Crystal record: LaSc2Al3N6 (P3m1)

LaSc2Al3N6 was derived from YSc2Al3N6 (P3m1; itself made from ScN by substitution) by replacing Y by La.

Method
Structure relaxed by r2SCAN in the program VASP. Relaxed separately: PBEsol (VASP), the machine-learned potential PET-OMAD-S and LDA (GPAW).

Computing times, on virtual CPUs of a shared Intel Xeon server
Method | k-points | One run
r2SCAN (VASP) | 12×12×2 | not given
PBEsol (VASP) | 12×12×2 | not given
LDA (GPAW) | 12×12×2 | 3.3 min on 8 CPUs
LAK (VASP) | 12×12×2 | not given
TASK (VASP) | 12×12×2 | not given
HSE06 (VASP) | 7×7×1 | not given
PET-OMAD-S | n/a | under 1 s on 1 CPU
One run is the wall time to compute the 12-atom cell from scratch, at fixed geometry with those k-points, plus any analysis of its bands, orbitals and charges, which differs between methods.

The density of states is a broadened average over interpolated bands, and can be 20% or more from the value at the Fermi level itself.

Structure
The crystal is trigonal (P3m1). Its primitive cell in POSCAR format:
LaSc2Al3N6
1.0
3.0967 0 0
-1.5484 2.6819 0
0 0 15.5199
N Al Sc La
6 3 2 1
Direct
0.6667 0.3333 0.0823
0 0 0.228
0.3333 0.6667 0.3978
0.6667 0.3333 0.5667
0 0 0.7909
0.3333 0.6667 0.9353
0 0 0.0076
0.3333 0.6667 0.1566
0.6667 0.3333 0.8585
0.6667 0.3333 0.314
0 0 0.484
0.3333 0.6667 0.6784

Properties
Method | Formation energy (eV/atom) | Volume per atom (Å³) | Bulk modulus (GPa) | Density of states within 0.4 eV of E_F (states/eV per atom)
r2SCAN | −1.473 | 10.74 | n/a | 0.15
PBEsol | −1.398 | 10.61 | 201 | 0.21
PET-OMAD-S | −1.387 | 10.57 | 198 | n/a
LDA | −1.584 | 10.33 | n/a | 0.22

It has no band gap in r2SCAN, and the states at the Fermi level are mainly N p.

Stability
At 0 K, PET-OMAD-S finds no imaginary vibration in a supercell of 48 atoms.